Relaxed structures: GeSiN2O

One point defect at a time was put into strained GeSiN2O: O vacancy; Ge vacancy. The perfect cell has 35 atoms. Its lattice was held, and the atoms relaxed.

GeSiN2O (Cm), under -1.5% of biaxial strain in the (001) plane (on the ordered crystal's own axes), relaxed in PBE:
{"group": "Cm", "cell": {"a": 10.118, "b": 2.961, "c": 4.846, "beta": 117.03}, "sites": [["Ge", "2a", 0.1778, 0.5, 0.9286], ["N", "2a", 0.2107, 0, 0.1686], ["N", "2a", 0.2919, 0.5, 0.7184], ["O", "2a", 0.4951, 0, 0.6162], ["Si", "2a", 0.3246, 0, 0.5687]]}

A neutral O vacancy in GeSiN2O (Cm), under -1.5% of biaxial strain in the (001) plane (on the ordered crystal's own axes), 35-atom cell, relaxed in PBE:
34
Lattice="-0.4428 -6.2992 -4.3208 -7.3767 -0.6158 -4.3304 0.2285 1.6093 -8.6319" pbc="T T T"
O -6.694 -3.445 -14.642
N -4.063 -4.267 -14.183
Ge -2.519 -3.836 -13.253
N -7.192 -5.185 -12.241
N -2.775 -2.357 -12.228
Si -2.167 -5.266 -10.557
Si -7.457 -5.265 -10.519
Si -2.957 -2.378 -10.477
Si -3.772 0.407 -10.481
O -3.738 -5.701 -10.328
O -4.522 -2.755 -10.153
O -5.302 -0.096 -10.163
N -7.234 -3.657 -9.895
N -1.948 -3.668 -9.876
N -2.589 -0.757 -9.936
Ge -0.884 -0.259 -9.122
Ge -4.841 -6.044 -8.969
Ge -5.724 -3.204 -8.916
Ge -0.421 -3.198 -8.946
Ge -6.55 -0.384 -8.92
N -0.609 -1.698 -7.951
N -5.081 -4.575 -7.919
N -1.423 1.098 -7.947
N -6.19 -1.809 -7.816
Si -5.345 -4.657 -6.194
Si -0.903 -1.793 -6.24
Si -6.292 -1.839 -6.064
O -1.618 -5.179 -5.992
O -2.455 -2.278 -5.994
N -0.68 -0.196 -5.57
N -5.156 -3.051 -5.525
N -5.983 -0.206 -5.523
Ge -3.578 -2.59 -4.638
N -3.83 -1.116 -3.601

A neutral Ge vacancy in GeSiN2O (Cm), under -1.5% of biaxial strain in the (001) plane (on the ordered crystal's own axes), 35-atom cell, spin-polarized, relaxed in PBE:
34
Lattice="-0.4428 -6.2992 -4.3208 -7.3767 -0.6158 -4.3304 0.2285 1.6093 -8.6319" pbc="T T T"
O -6.685 -3.471 -14.62
N -4.112 -4.276 -14.061
Ge -2.543 -3.771 -13.25
N -7.196 -5.204 -12.249
N -2.735 -2.293 -12.226
O -3.731 -5.728 -10.742
Si -7.442 -5.265 -10.53
Si -2.198 -5.27 -10.489
Si -3.021 -2.422 -10.513
Si -3.861 0.447 -10.463
O -4.572 -2.855 -10.299
O -5.414 -0.021 -10.307
N -7.221 -3.674 -9.867
N -1.978 -3.665 -9.846
N -2.785 -0.803 -9.847
Ge -5.646 -3.316 -8.956
Ge -6.519 -0.393 -8.958
Ge -0.421 -3.214 -8.944
Ge -1.233 -0.373 -8.936
N -5.903 -1.773 -7.953
N -0.641 -1.738 -7.897
N -1.444 1.135 -7.912
N -4.925 -4.529 -7.822
Si -6.145 -1.816 -6.238
Si -0.909 -1.816 -6.165
Si -5.345 -4.657 -6.15
O -2.449 -2.296 -5.962
O -1.602 -5.142 -5.934
N -5.966 -0.216 -5.574
N -5.101 -3.029 -5.537
N -0.706 -0.203 -5.523
Ge -3.586 -2.477 -4.604
N -3.635 -1.049 -3.495
O -0.321 -1.632 -1.616
